Crystal record: ZrNb2CN2 (I4/mmm)

The starting structure is that of NbN (Fm-3m), with 1/3 of the Nb replaced by Zr and 1/3 of the N replaced by C in one ordered arrangement.

PBEsol: plane-wave DFT (VASP), gave the structure
MACE-MPA-0: machine-learned potential, relaxed for itself

Computing times, on virtual CPUs of a shared server
Method | k-points | One run
PBEsol (VASP) | 12×12×12 | 3.6 min on 1 CPU
MACE-MPA-0 | n/a | under 1 s on 1 CPU
One run is the wall time to compute the 6-atom cell from scratch, at fixed geometry with those k-points, plus any analysis of its bands, orbitals and charges, which differs between methods.

The density of states is a broadened average over interpolated bands, and can be 20% or more from the value at the Fermi level itself. The formation energy's elemental references include diamond-cubic C.

The crystal is tetragonal, I4/mmm (No. 139), with a = 3.171 Å, c = 13.320 Å. Its sites are C 2a (0, 0, 0); N 4e (0, 0, 0.3299); Zr 2b (0, 0, 1/2); Nb 4e (0, 0, 0.1621).

Property | Method and value
Formation energy (eV/atom) | PBEsol gives −1.164, MACE-MPA-0 gives −0.987
Volume per atom (Å³) | PBEsol gives 11.16, MACE-MPA-0 gives 11.65
Bulk modulus (GPa) | MACE-MPA-0 gives 291
Density of states at E_F (states/eV per atom) | PBEsol gives 0.40

It has no band gap in PBEsol, and the states at the Fermi level are mainly Nb d.

At 0 K, MACE-MPA-0 finds it unstable, with imaginary vibration in a supercell of 24 atoms (down to 48i cm⁻¹).